Relaxed structures: KTaO3

Biaxial strain was applied to KTaO3 in the (110) plane. Positive strain is tensile. The atoms and the rest of the lattice relaxed, so that the only stress is the imposed one.

KTaO3 (Pm-3m), relaxed in r2SCAN-L (VASP):
{"group": "Pm-3m", "cell": {"a": 4.003}, "sites": [["K", "1a", 0, 0, 0], ["O", "3c", 0, 0.5, 0.5], ["Ta", "1b", 0.5, 0.5, 0.5]]}

KTaO3 (Pm-3m), -1% biaxial strain in the (110) plane, relaxed in r2SCAN-L (VASP):
{"group": "Cmmm", "cell": {"a": 5.604, "b": 5.699, "c": 3.963}, "sites": [["K", "2a", 0, 0, 0], ["O", "2b", 0, 0.5, 0], ["O", "4f", 0.25, 0.25, 0.5], ["Ta", "2c", 0, 0.5, 0.5]]}

KTaO3 (Pm-3m), -0.5% biaxial strain in the (110) plane, relaxed in HSE06 (VASP):
{"group": "Cmmm", "cell": {"a": 5.612, "b": 5.658, "c": 3.968}, "sites": [["K", "2a", 0, 0, 0], ["O", "2b", 0, 0.5, 0], ["O", "4f", 0.25, 0.25, 0.5], ["Ta", "2c", 0, 0.5, 0.5]]}

KTaO3 (Pm-3m), -0.5% biaxial strain in the (110) plane, relaxed in PBEsol (VASP):
{"group": "Cmmm", "cell": {"a": 5.615, "b": 5.662, "c": 3.97}, "sites": [["K", "2a", 0, 0, 0], ["O", "2b", 0, 0.5, 0], ["O", "4f", 0.25, 0.25, 0.5], ["Ta", "2c", 0, 0.5, 0.5]]}

KTaO3 (Pm-3m), -0.5% biaxial strain in the (110) plane, relaxed in r2SCAN (VASP):
{"group": "Cmmm", "cell": {"a": 5.623, "b": 5.67, "c": 3.976}, "sites": [["K", "2a", 0, 0, 0], ["O", "2b", 0, 0.5, 0], ["O", "4f", 0.25, 0.25, 0.5], ["Ta", "2c", 0, 0.5, 0.5]]}

KTaO3 (Pm-3m), -0.5% biaxial strain in the (110) plane, relaxed in r2SCAN-L (VASP):
{"group": "Cmmm", "cell": {"a": 5.633, "b": 5.68, "c": 3.983}, "sites": [["K", "2a", 0, 0, 0], ["O", "2b", 0, 0.5, 0], ["O", "4f", 0.25, 0.25, 0.5], ["Ta", "2c", 0, 0.5, 0.5]]}

KTaO3 (Pm-3m), +0.5% biaxial strain in the (110) plane, relaxed in HSE06 (VASP):
{"group": "Cmmm", "cell": {"a": 5.621, "b": 5.668, "c": 4.008}, "sites": [["K", "2a", 0, 0, 0], ["O", "2b", 0, 0.5, 0], ["O", "4f", 0.25, 0.25, 0.5], ["Ta", "2c", 0, 0.5, 0.5]]}

KTaO3 (Pm-3m), +0.5% biaxial strain in the (110) plane, relaxed in PBEsol (VASP):
{"group": "Cmmm", "cell": {"a": 5.624, "b": 5.671, "c": 4.01}, "sites": [["K", "2a", 0, 0, 0], ["O", "2b", 0, 0.5, 0], ["O", "4f", 0.25, 0.25, 0.5], ["Ta", "2c", 0, 0.5, 0.5]]}

KTaO3 (Pm-3m), +0.5% biaxial strain in the (110) plane, relaxed in r2SCAN (VASP):
{"group": "Cmmm", "cell": {"a": 5.633, "b": 5.679, "c": 4.016}, "sites": [["K", "2a", 0, 0, 0], ["O", "2b", 0, 0.5, 0], ["O", "4f", 0.25, 0.25, 0.5], ["Ta", "2c", 0, 0.5, 0.5]]}

KTaO3 (Pm-3m), +0.5% biaxial strain in the (110) plane, relaxed in r2SCAN-L (VASP):
{"group": "Cmmm", "cell": {"a": 5.643, "b": 5.689, "c": 4.023}, "sites": [["K", "2a", 0, 0, 0], ["O", "2b", 0, 0.5, 0], ["O", "4f", 0.25, 0.25, 0.5], ["Ta", "2c", 0, 0.5, 0.5]]}

KTaO3 (Pm-3m), +1% biaxial strain in the (110) plane, relaxed in r2SCAN-L (VASP):
{"group": "Cmmm", "cell": {"a": 5.624, "b": 5.718, "c": 4.043}, "sites": [["K", "2a", 0, 0, 0], ["O", "2b", 0, 0.5, 0], ["O", "4f", 0.25, 0.25, 0.5], ["Ta", "2c", 0, 0.5, 0.5]]}

KTaO3 (Pm-3m), +1% biaxial strain in the (110) plane, other dimensions held, relaxed in HSE06 (VASP):
{"group": "Cmmm", "cell": {"a": 5.64, "b": 5.696, "c": 4.028}, "sites": [["K", "2a", 0, 0, 0], ["O", "2b", 0, 0.5, 0], ["O", "4f", 0.25, 0.25, 0.5], ["Ta", "2c", 0, 0.5, 0.5]]}

KTaO3 (Pm-3m), +1% biaxial strain in the (110) plane, other dimensions held, relaxed in PBEsol (VASP):
{"group": "Cmmm", "cell": {"a": 5.643, "b": 5.699, "c": 4.03}, "sites": [["K", "2a", 0, 0, 0], ["O", "2b", 0, 0.5, 0], ["O", "4f", 0.25, 0.25, 0.5], ["Ta", "2c", 0, 0.5, 0.5]]}

KTaO3 (Pm-3m), +1% biaxial strain in the (110) plane, other dimensions held, relaxed in r2SCAN (VASP):
{"group": "Cmmm", "cell": {"a": 5.651, "b": 5.708, "c": 4.036}, "sites": [["K", "2a", 0, 0, 0], ["O", "2b", 0, 0.5, 0], ["O", "4f", 0.25, 0.25, 0.5], ["Ta", "2c", 0, 0.5, 0.5]]}

KTaO3 (Pm-3m), +1% biaxial strain in the (110) plane, other dimensions held, relaxed in r2SCAN-L (VASP):
{"group": "Cmmm", "cell": {"a": 5.661, "b": 5.718, "c": 4.043}, "sites": [["K", "2a", 0, 0, 0], ["O", "2b", 0, 0.5, 0], ["O", "4f", 0.25, 0.25, 0.5], ["Ta", "2c", 0, 0.5, 0.5]]}
